Relaxed structures: BaAgIn6

In BaAgIn6, every In atom was replaced by Zn or Pb. Each began in the structure of BaAgIn6, and the atoms and the lattice relaxed within its symmetry.

BaAgIn6 (P4/mmm), relaxed in BEEF-vdW (VASP):
{"group": "P4/mmm", "cell": {"a": 5.135, "c": 9.098}, "sites": [["Ag", "1b", 0, 0, 0.5], ["Ba", "1a", 0, 0, 0], ["In", "2h", 0.5, 0.5, 0.1568], ["In", "4i", 0, 0.5, 0.3315]]}

BaAgIn6 (P4/mmm), relaxed in LDA (SIESTA):
{"group": "P4/mmm", "cell": {"a": 4.888, "c": 8.73}, "sites": [["Ag", "1b", 0, 0, 0.5], ["Ba", "1a", 0, 0, 0], ["In", "2h", 0.5, 0.5, 0.1564], ["In", "4i", 0, 0.5, 0.3319]]}

BaAgZn6 (P4/mmm), unstable to distortion according to a learned potential, relaxed in r2SCAN (VASP):
{"group": "P4/mmm", "cell": {"a": 4.507, "c": 8.078}, "sites": [["Ag", "1b", 0, 0, 0.5], ["Ba", "1a", 0, 0, 0], ["Zn", "2h", 0.5, 0.5, 0.1705], ["Zn", "4i", 0, 0.5, 0.3325]]}

BaAgZn6 (P4/mmm), unstable to distortion according to a learned potential, relaxed in PBEsol (VASP):
{"group": "P4/mmm", "cell": {"a": 4.464, "c": 7.978}, "sites": [["Ag", "1b", 0, 0, 0.5], ["Ba", "1a", 0, 0, 0], ["Zn", "2h", 0.5, 0.5, 0.1668], ["Zn", "4i", 0, 0.5, 0.3309]]}

BaAgZn6 (P4/mmm), unstable to distortion according to a learned potential, relaxed in BEEF-vdW (VASP):
{"group": "P4/mmm", "cell": {"a": 4.695, "c": 8.07}, "sites": [["Ag", "1b", 0, 0, 0.5], ["Ba", "1a", 0, 0, 0], ["Zn", "2h", 0.5, 0.5, 0.1667], ["Zn", "4i", 0, 0.5, 0.3285]]}

BaAgZn6 (P4/mmm), unstable to distortion according to a learned potential, relaxed in LDA (SIESTA):
{"group": "P4/mmm", "cell": {"a": 4.329, "c": 7.955}, "sites": [["Ag", "1b", 0, 0, 0.5], ["Ba", "1a", 0, 0, 0], ["Zn", "2h", 0.5, 0.5, 0.1648], ["Zn", "4i", 0, 0.5, 0.3306]]}

BaAgPb6 (P4/mmm), relaxed in PBEsol (VASP):
{"group": "P4/mmm", "cell": {"a": 4.973, "c": 10.507}, "sites": [["Ag", "1b", 0, 0, 0.5], ["Ba", "1a", 0, 0, 0], ["Pb", "2h", 0.5, 0.5, 0.1475], ["Pb", "4i", 0, 0.5, 0.3362]]}

BaAgPb6 (P4/mmm), relaxed in BEEF-vdW (VASP):
{"group": "P4/mmm", "cell": {"a": 5.145, "c": 10.867}, "sites": [["Ag", "1b", 0, 0, 0.5], ["Ba", "1a", 0, 0, 0], ["Pb", "2h", 0.5, 0.5, 0.1472], ["Pb", "4i", 0, 0.5, 0.3342]]}

BaAgPb6 (P4/mmm), relaxed in LDA (SIESTA):
{"group": "P4/mmm", "cell": {"a": 4.932, "c": 10.449}, "sites": [["Ag", "1b", 0, 0, 0.5], ["Ba", "1a", 0, 0, 0], ["Pb", "2h", 0.5, 0.5, 0.147], ["Pb", "4i", 0, 0.5, 0.3366]]}

BaAgPb6 (P4/mmm), held on the lattice of BaAgIn6, relaxed in r2SCAN (VASP):
{"group": "P4/mmm", "cell": {"a": 5.002, "c": 8.903}, "sites": [["Ag", "1b", 0, 0, 0.5], ["Ba", "1a", 0, 0, 0], ["Pb", "2h", 0.5, 0.5, 0.1537], ["Pb", "4i", 0, 0.5, 0.3286]]}

BaAgPb6 (P4/mmm), held on the lattice of BaAgIn6, relaxed in PBEsol (VASP):
{"group": "P4/mmm", "cell": {"a": 4.933, "c": 8.852}, "sites": [["Ag", "1b", 0, 0, 0.5], ["Ba", "1a", 0, 0, 0], ["Pb", "2h", 0.5, 0.5, 0.153], ["Pb", "4i", 0, 0.5, 0.329]]}

BaAgPb6 (P4/mmm), held on the lattice of BaAgIn6, relaxed in BEEF-vdW (VASP):
{"group": "P4/mmm", "cell": {"a": 5.135, "c": 9.098}, "sites": [["Ag", "1b", 0, 0, 0.5], ["Ba", "1a", 0, 0, 0], ["Pb", "2h", 0.5, 0.5, 0.154], ["Pb", "4i", 0, 0.5, 0.328]]}

BaAgPb6 (P4/mmm), held on the lattice of BaAgIn6, relaxed in LDA (SIESTA):
{"group": "P4/mmm", "cell": {"a": 4.888, "c": 8.73}, "sites": [["Ag", "1b", 0, 0, 0.5], ["Ba", "1a", 0, 0, 0], ["Pb", "2h", 0.5, 0.5, 0.1533], ["Pb", "4i", 0, 0.5, 0.3285]]}
